NaCa4Ta3O12 (Im-3m)

This crystal was derived from NaBa4Ta3O12 (Im-3m) by replacing Ba by Ca.

The geometry is from HSE06 (our DFT code, 420 eV cutoff) under symmetry constraints. Values from r2SCAN (our DFT code), the machine-learned potential MACE-MPA-0 and r2SCAN+rVV10 (our DFT code) follow a separate relaxation.

Computing times, on virtual CPUs of a shared AMD EPYC server
Method | k-points | One run
HSE06 (our DFT code) | 4×4×4 | 94 s on 4 CPUs
r2SCAN (our DFT code) | 4×4×4 | 44 s on 1 CPU
r2SCAN+rVV10 (our DFT code) | 4×4×4 | 27 s on 1 CPU
MN12-SX (VASP) | 2×2×2 | not given
HSE06+BSE (VASP) | 4×4×4 | not given
MACE-MPA-0 | n/a | under 1 s on 1 CPU
One run is the wall time to compute the 20-atom cell from scratch, at fixed geometry with those k-points, plus any analysis of its bands, orbitals and charges, which differs between methods. The time of a method with +BSE in its name includes its semilocal bands and screening, but not the run whose gap it borrows.

A machine-learned potential finds that this structure, once disturbed, distorts and gains at least 173 meV per atom.

data_NaCa4Ta3O12
_symmetry_space_group_name_H-M 'Im-3m'
_symmetry_Int_Tables_number 229
_cell_length_a 8.027
_cell_length_b 8.027
_cell_length_c 8.027
_cell_angle_alpha 90
_cell_angle_beta 90
_cell_angle_gamma 90
loop_
_atom_site_label
_atom_site_fract_x
_atom_site_fract_y
_atom_site_fract_z
O1 0 0.25 0.5
O2 0 0 0.2656
Na1 0 0 0
Ca1 0.25 0.25 0.25
Ta1 0 0 0.5

Na has 6 O at 2.13 Å; Ta has 6 O at 1.88 to 2.01 Å.

Property | HSE06 | r2SCAN | MACE-MPA-0 | r2SCAN+rVV10
Band gap (eV) | 4.69 | 3.48 | n/a | 3.46
Formation energy (eV/atom) | −2.827 | −3.008 | −2.904 | −3.054
Volume per atom (Å³) | 12.93 | 12.91 | 13.35 | 12.81
Bulk modulus (GPa) | n/a | n/a | 135 | n/a
Harmonic-mean electron mass (m_e) | 0.694 | 0.726 | n/a | 0.712
Shear modulus (GPa) | n/a | n/a | 52 | n/a
Debye temperature from elasticity (K) | n/a | n/a | 425 | n/a

In HSE06 the gap is nearly direct. Excitons were added by the Bethe-Salpeter equation (HSE06+BSE, in VASP), on r2SCAN bands moved rigidly to the gap of HSE06. In tests, such excitons' binding energies lay 10 to 90% above those of published calculations. The ions are held still. In a polar crystal their screening weakens the real binding, at times severalfold if it is well under 1 eV. The equation's k-mesh and limited bands can put its refractive index 5% off, or 10% near the absorption edge. HSE06's gap is often 1 to 3 eV too narrow in a wide-gap crystal, and about 1 eV in a thin film, which puts the excitons too low by as much, and an index up to 15% too high. In HSE06+BSE, the lowest direct exciton's binding energy is 0.88 eV, the lowest bright exciton's energy is 3.98 eV and the mean refractive index at 589 nm is 2.12. The binding energy counts from the smallest direct gap, and that exciton is dark or weak.

At 0 K, PBEsol in our DFT code finds it unstable, with imaginary vibration at the zone centre (down to 229i cm⁻¹).